Relaxed structures: LaCuO2

One point defect at a time was put into LaCuO2: O vacancy; Cu vacancy; La vacancy. The perfect cell has 32 atoms. Its lattice was held, and the atoms relaxed.

A neutral O vacancy in LaCuO2 (R-3m), 32-atom cell, relaxed in PBEsol (VASP):
{"group": "R3m", "cell": {"a": 7.638, "c": 33.612}, "sites": [["Cu", "3a", 0, 0, 0.5002], ["Cu", "3a", 0, 0, 0.9926], ["Cu", "9b", 0.0061, 0.5031, 0.501], ["Cu", "9b", 0.1669, 0.3338, 0.3331], ["La", "3a", 0, 0, 0.2496], ["La", "3a", 0, 0, 0.7511], ["La", "9b", 0.0033, 0.5017, 0.7488], ["La", "9b", 0.0048, 0.5024, 0.2512], ["O", "3a", 0, 0, 0.0515], ["O", "3a", 0, 0, 0.4467], ["O", "3a", 0, 0, 0.5542], ["O", "9b", 0.0018, 0.5009, 0.9461], ["O", "9b", 0.01, 0.505, 0.5548], ["O", "9b", 0.1675, 0.3351, 0.7809], ["O", "9b", 0.1683, 0.3365, 0.3866]]}

A neutral Cu vacancy in LaCuO2 (R-3m), 32-atom cell, spin-polarized, relaxed in PBEsol (VASP):
{"group": "R-3m", "cell": {"a": 7.638, "c": 33.612}, "sites": [["Cu", "3b", 0, 0, 0.5], ["Cu", "9d", 0, 0.5, 0.5], ["Cu", "9e", 0, 0.5, 0], ["La", "6c", 0, 0, 0.2504], ["La", "18h", 0.0067, 0.5034, 0.7493], ["O", "6c", 0, 0, 0.0592], ["O", "6c", 0, 0, 0.4471], ["O", "18h", 0.0004, 0.5002, 0.9471], ["O", "18h", 0.0072, 0.5036, 0.4471]]}

A neutral La vacancy in LaCuO2 (R-3m), 32-atom cell, spin-polarized, relaxed in PBEsol (VASP):
{"group": "R-3m", "cell": {"a": 7.638, "c": 33.612}, "sites": [["Cu", "6c", 0, 0, 0.2516], ["Cu", "18h", 0.0223, 0.5112, 0.7487], ["La", "3a", 0, 0, 0], ["La", "9d", 0, 0.5, 0.5], ["La", "9e", 0, 0.5, 0], ["O", "6c", 0, 0, 0.1992], ["O", "6c", 0, 0, 0.3049], ["O", "18h", 0.0005, 0.5003, 0.3042], ["O", "18h", 0.0451, 0.5225, 0.7999]]}
